Computed properties of La2SnN (R-3m)

This crystal was built from Y2SnN (R-3m) by replacing Y by La.

How was it computed?
Structure relaxed by r2SCAN in a DFT program. Relaxed separately: PBEsol.

Computing times, on virtual CPUs of a shared AMD EPYC server
Method | k-points | One run
r2SCAN | 12×12×12 | 86 s on 1 CPU
PBEsol | 12×12×12 | 35 s on 1 CPU
r2SCAN+D3(BJ) | 12×12×12 | 51 s on 1 CPU
HSE06 | 10×10×10 | 58 s on 8 CPUs
One run is the wall time to compute the 4-atom cell from scratch, at fixed geometry with those k-points, plus any analysis of its bands, orbitals and charges, which differs between methods.

A machine-learned potential finds that this structure, once disturbed, distorts and gains at least 10 meV per atom. The plasma energy is the unscreened one, from the bands' slopes on the Fermi surface, which was sampled on a fine grid of its own, and not on the k-mesh. It is not the plasmon's energy, which is shifted by transitions between bands. Among metals that have been measured, Drude fits to optical data mostly come within 10% of such values for simple and noble metals. They are up to about 40% lower for transition metals and their compounds, and lower still for strongly correlated ones. The mean over directions is a root mean square, and can be far from the value in any one direction: here the values in the basal plane and along c differ by a factor of up to 2.1. The product ρλ of resistivity and mean free path follows from the Fermi surface alone, which was sampled on a fine grid of its own, and not on the k-mesh. It assumes one mean free path λ for all electrons, and gives neither ρ nor λ by itself. The smaller it is, the less resistivity a thin film's or wire's surfaces add. As a guide to real films it is rough: among metals that have been measured, fits to resistivity against thickness match it for some, and are larger for most, at times tenfold. The mean over directions is a harmonic one, and can be far from the value in any one direction: here the values in the basal plane and along c differ by a factor of up to 3.9.

What does the calculation predict?
Formation energy (eV/atom): r2SCAN gives −1.098, PBEsol gives −1.033
Volume per atom (Å³): r2SCAN gives 25.32, PBEsol gives 24.36
Drude plasma energy (mean over directions), in eV: r2SCAN gives 3.25, PBEsol gives 3.29
Resistivity times mean free path, ρλ (mean over directions), in 10⁻¹⁶ Ω m²: r2SCAN gives 25.6, PBEsol gives 23.5

It has no band gap in r2SCAN. It has none in HSE06 either.

What is known of its stability?
At 0 K, PBEsol finds no imaginary vibration at the zone centre, though the machine-learned potential SevenNet-l3i5 finds it unstable, with imaginary vibration in a supercell of 16 atoms (down to 60i cm⁻¹).

Where are the atoms?
The crystal is trigonal (R-3m). Its primitive cell in extended XYZ format, in Å:
4
Lattice="-3.7786 0 0 1.8893 -3.2724 0 1.8893 1.0908 8.1922" pbc="T T T"
N 1.889 -1.091 4.096
La 0 0 5.54
La 0 -2.182 2.652
Sn 0 0 0